Relaxed structures: Al

In pure Al, every Al atom was replaced by Co, In or Au. Each began in the structure of Al, and the atoms and the lattice relaxed within its symmetry.

Al (Fm-3m), relaxed in RPBE (SIESTA):
{"group": "Fm-3m", "cell": {"a": 4.026}, "sites": [["Al", "4a", 0, 0, 0]]}

In (Fm-3m), relaxed in PBE (VASP):
{"group": "Fm-3m", "cell": {"a": 4.795}, "sites": [["In", "4a", 0, 0, 0]]}

In (Fm-3m), relaxed in RPBE (SIESTA):
{"group": "Fm-3m", "cell": {"a": 4.891}, "sites": [["In", "4a", 0, 0, 0]]}
